Relaxed structures: Ta2NbN3

In Ta2NbN3, every Nb atom was replaced by Zr or Mo. Each began in the structure of Ta2NbN3, and the atoms and the lattice relaxed within its symmetry.

Ta2MoN3 (P-6), held on the lattice of Ta2NbN3, relaxed in PBE (VASP):
{"group": "P-6", "cell": {"a": 5.235, "c": 2.922}, "sites": [["Mo", "1f", "2/3", "1/3", 0.5], ["N", "3j", 0.0022, 0.3906, 0], ["Ta", "1a", 0, 0, 0], ["Ta", "1d", "1/3", "2/3", 0.5]]}
